Relaxed structures: CaPdAg4

In CaPdAg4, every Ca atom was replaced by Sc, Sr or Y. Each began in the structure of CaPdAg4, and the atoms and the lattice relaxed within its symmetry.

CaPdAg4 (F-43m), relaxed in PBEsol (our DFT code):
{"group": "F-43m", "cell": {"a": 7.643}, "sites": [["Ag", "16e", 0.1246, 0.1246, 0.6246], ["Ca", "4a", 0, 0, 0], ["Pd", "4c", 0.25, 0.25, 0.25]]}

CaPdAg4 (F-43m), relaxed in optB86b-vdW (VASP):
{"group": "F-43m", "cell": {"a": 7.703}, "sites": [["Ag", "16e", 0.1246, 0.1246, 0.6246], ["Ca", "4a", 0, 0, 0], ["Pd", "4c", 0.25, 0.25, 0.25]]}

CaPdAg4 (F-43m), relaxed in vdW-DF2 (VASP):
{"group": "F-43m", "cell": {"a": 8.052}, "sites": [["Ag", "16e", 0.1247, 0.1247, 0.6247], ["Ca", "4a", 0, 0, 0], ["Pd", "4c", 0.25, 0.25, 0.25]]}

CaPdAg4 (F-43m), relaxed in r2SCAN+SOC (our DFT code):
{"group": "F-43m", "cell": {"a": 7.722}, "sites": [["Ag", "16e", 0.1246, 0.1246, 0.6246], ["Ca", "4a", 0, 0, 0], ["Pd", "4c", 0.25, 0.25, 0.25]]}

CaPdAg4 (F-43m), relaxed in HSE06 (our DFT code):
{"group": "F-43m", "cell": {"a": 7.792}, "sites": [["Ag", "16e", 0.1246, 0.1246, 0.6246], ["Ca", "4a", 0, 0, 0], ["Pd", "4c", 0.25, 0.25, 0.25]]}

CaPdAg4 (F-43m), relaxed in BLYP (SIESTA):
{"group": "F-43m", "cell": {"a": 7.996}, "sites": [["Ag", "16e", 0.1246, 0.1246, 0.6246], ["Ca", "4a", 0, 0, 0], ["Pd", "4c", 0.25, 0.25, 0.25]]}

ScPdAg4 (F-43m), unstable to distortion according to a learned potential, relaxed in PBEsol (our DFT code):
{"group": "F-43m", "cell": {"a": 7.494}, "sites": [["Ag", "16e", 0.1247, 0.1247, 0.6247], ["Pd", "4c", 0.25, 0.25, 0.25], ["Sc", "4a", 0, 0, 0]]}

ScPdAg4 (F-43m), unstable to distortion according to a learned potential, relaxed in optB86b-vdW (VASP):
{"group": "F-43m", "cell": {"a": 7.548}, "sites": [["Ag", "16e", 0.1248, 0.1248, 0.6248], ["Pd", "4c", 0.25, 0.25, 0.25], ["Sc", "4a", 0, 0, 0]]}

ScPdAg4 (F-43m), unstable to distortion according to a learned potential, relaxed in vdW-DF2 (VASP):
{"group": "F-43m", "cell": {"a": 7.879}, "sites": [["Ag", "16e", 0.1248, 0.1248, 0.6248], ["Pd", "4c", 0.25, 0.25, 0.25], ["Sc", "4a", 0, 0, 0]]}

ScPdAg4 (F-43m), unstable to distortion according to a learned potential, relaxed in r2SCAN+SOC (our DFT code):
{"group": "F-43m", "cell": {"a": 7.563}, "sites": [["Ag", "16e", 0.1247, 0.1247, 0.6247], ["Pd", "4c", 0.25, 0.25, 0.25], ["Sc", "4a", 0, 0, 0]]}

ScPdAg4 (F-43m), unstable to distortion according to a learned potential, relaxed in HSE06 (our DFT code):
{"group": "F-43m", "cell": {"a": 7.611}, "sites": [["Ag", "16e", 0.1248, 0.1248, 0.6248], ["Pd", "4c", 0.25, 0.25, 0.25], ["Sc", "4a", 0, 0, 0]]}

ScPdAg4 (F-43m), unstable to distortion according to a learned potential, relaxed in BLYP (SIESTA):
{"group": "F-43m", "cell": {"a": 7.812}, "sites": [["Ag", "16e", 0.1248, 0.1248, 0.6248], ["Pd", "4c", 0.25, 0.25, 0.25], ["Sc", "4a", 0, 0, 0]]}

SrPdAg4 (F-43m), relaxed in optB86b-vdW (VASP):
{"group": "F-43m", "cell": {"a": 7.818}, "sites": [["Ag", "16e", 0.1243, 0.1243, 0.6243], ["Pd", "4c", 0.25, 0.25, 0.25], ["Sr", "4a", 0, 0, 0]]}

SrPdAg4 (F-43m), relaxed in vdW-DF2 (VASP):
{"group": "F-43m", "cell": {"a": 8.193}, "sites": [["Ag", "16e", 0.1244, 0.1244, 0.6244], ["Pd", "4c", 0.25, 0.25, 0.25], ["Sr", "4a", 0, 0, 0]]}

SrPdAg4 (F-43m), relaxed in r2SCAN+SOC (our DFT code):
{"group": "F-43m", "cell": {"a": 7.841}, "sites": [["Ag", "16e", 0.1243, 0.1243, 0.6243], ["Pd", "4c", 0.25, 0.25, 0.25], ["Sr", "4a", 0, 0, 0]]}

SrPdAg4 (F-43m), relaxed in BLYP (SIESTA):
{"group": "F-43m", "cell": {"a": 8.135}, "sites": [["Ag", "16e", 0.1244, 0.1244, 0.6244], ["Pd", "4c", 0.25, 0.25, 0.25], ["Sr", "4a", 0, 0, 0]]}

YPdAg4 (F-43m), relaxed in PBEsol (our DFT code):
{"group": "F-43m", "cell": {"a": 7.596}, "sites": [["Ag", "16e", 0.1245, 0.1245, 0.6245], ["Pd", "4c", 0.25, 0.25, 0.25], ["Y", "4a", 0, 0, 0]]}

YPdAg4 (F-43m), relaxed in optB86b-vdW (VASP):
{"group": "F-43m", "cell": {"a": 7.651}, "sites": [["Ag", "16e", 0.1245, 0.1245, 0.6245], ["Pd", "4c", 0.25, 0.25, 0.25], ["Y", "4a", 0, 0, 0]]}

YPdAg4 (F-43m), relaxed in vdW-DF2 (VASP):
{"group": "F-43m", "cell": {"a": 7.989}, "sites": [["Ag", "16e", 0.1246, 0.1246, 0.6246], ["Pd", "4c", 0.25, 0.25, 0.25], ["Y", "4a", 0, 0, 0]]}

YPdAg4 (F-43m), relaxed in r2SCAN+SOC (our DFT code):
{"group": "F-43m", "cell": {"a": 7.673}, "sites": [["Ag", "16e", 0.1245, 0.1245, 0.6245], ["Pd", "4c", 0.25, 0.25, 0.25], ["Y", "4a", 0, 0, 0]]}

YPdAg4 (F-43m), relaxed in HSE06 (our DFT code):
{"group": "F-43m", "cell": {"a": 7.722}, "sites": [["Ag", "16e", 0.1245, 0.1245, 0.6245], ["Pd", "4c", 0.25, 0.25, 0.25], ["Y", "4a", 0, 0, 0]]}

YPdAg4 (F-43m), relaxed in BLYP (SIESTA):
{"group": "F-43m", "cell": {"a": 7.915}, "sites": [["Ag", "16e", 0.1246, 0.1246, 0.6246], ["Pd", "4c", 0.25, 0.25, 0.25], ["Y", "4a", 0, 0, 0]]}

YPdAg4 (F-43m), held on the lattice of CaPdAg4, relaxed in r2SCAN (our DFT code):
{"group": "F-43m", "cell": {"a": 7.724}, "sites": [["Ag", "16e", 0.1245, 0.1245, 0.6245], ["Pd", "4c", 0.25, 0.25, 0.25], ["Y", "4a", 0, 0, 0]]}

YPdAg4 (F-43m), held on the lattice of CaPdAg4, relaxed in PBEsol (our DFT code):
{"group": "F-43m", "cell": {"a": 7.643}, "sites": [["Ag", "16e", 0.1245, 0.1245, 0.6245], ["Pd", "4c", 0.25, 0.25, 0.25], ["Y", "4a", 0, 0, 0]]}

YPdAg4 (F-43m), held on the lattice of CaPdAg4, relaxed in optB86b-vdW (VASP):
{"group": "F-43m", "cell": {"a": 7.702}, "sites": [["Ag", "16e", 0.1245, 0.1245, 0.6245], ["Pd", "4c", 0.25, 0.25, 0.25], ["Y", "4a", 0, 0, 0]]}

YPdAg4 (F-43m), held on the lattice of CaPdAg4, relaxed in vdW-DF2 (VASP):
{"group": "F-43m", "cell": {"a": 8.052}, "sites": [["Ag", "16e", 0.1246, 0.1246, 0.6246], ["Pd", "4c", 0.25, 0.25, 0.25], ["Y", "4a", 0, 0, 0]]}

YPdAg4 (F-43m), held on the lattice of CaPdAg4, relaxed in r2SCAN+SOC (our DFT code):
{"group": "F-43m", "cell": {"a": 7.722}, "sites": [["Ag", "16e", 0.1245, 0.1245, 0.6245], ["Pd", "4c", 0.25, 0.25, 0.25], ["Y", "4a", 0, 0, 0]]}

YPdAg4 (F-43m), held on the lattice of CaPdAg4, relaxed in HSE06 (our DFT code):
{"group": "F-43m", "cell": {"a": 7.792}, "sites": [["Ag", "16e", 0.1245, 0.1245, 0.6245], ["Pd", "4c", 0.25, 0.25, 0.25], ["Y", "4a", 0, 0, 0]]}

YPdAg4 (F-43m), held on the lattice of CaPdAg4, relaxed in BLYP (SIESTA):
{"group": "F-43m", "cell": {"a": 7.996}, "sites": [["Ag", "16e", 0.1246, 0.1246, 0.6246], ["Pd", "4c", 0.25, 0.25, 0.25], ["Y", "4a", 0, 0, 0]]}
